Monoclinic CoAu6In2 from first principles

This crystal was built from PdAu6In2 (C2/m) by replacing Pd by Co.

r2SCAN: meta-GGA DFT (VASP), gave the structure
PBEsol: plane-wave DFT (GPAW), relaxed for itself
SevenNet-l3i5: machine-learned potential, relaxed for itself

Computing times, on virtual CPUs of a shared Intel Xeon server
Method | k-points | One run
r2SCAN (VASP) | 9×9×4 | not given
r2SCAN (GPAW) | 9×9×4 | 13 min on 8 CPUs
PBEsol (GPAW) | 9×9×4 | 6.4 min on 8 CPUs
OFR2 (VASP) | 9×9×4 | not given
SevenNet-l3i5 | n/a | under 1 s on 1 CPU
One run is the wall time to compute the 9-atom cell from scratch, at fixed geometry with those k-points, plus any analysis of its bands, orbitals and charges, which differs between methods.

r2SCAN tends to overstate a metal's moments. The density of states is a broadened average over interpolated bands, and can be 20% or more from the value at the Fermi level itself. The spins were started parallel, and another order may lie lower.

data_CoAu6In2
_symmetry_space_group_name_H-M 'C2/m'
_symmetry_Int_Tables_number 12
_cell_length_a 9.476
_cell_length_b 3.963
_cell_length_c 9.041
_cell_angle_alpha 90
_cell_angle_beta 109.18
_cell_angle_gamma 90
loop_
_atom_site_label
_atom_site_fract_x
_atom_site_fract_y
_atom_site_fract_z
Co1 0 0 0
In1 0.6746 0 0.2253
Au1 0 0 0.677
Au2 0.3493 0 0.0924
Au3 0.3368 0 0.4441

Property | r2SCAN | PBEsol | SevenNet-l3i5
Formation energy (eV/atom) | −0.061 | −0.023 | −0.023
Spin moment per atom (μB) | 0.21 | 0.16 | n/a
Volume per atom (Å³) | 17.81 | 17.17 | 18.15
Bulk modulus (GPa) | n/a | n/a | 108
Density of states at E_F (states/eV per atom) | 0.29 | 0.67 | n/a

It has no band gap in r2SCAN.

At 0 K, SevenNet-l3i5 finds no imaginary vibration in a supercell of 72 atoms.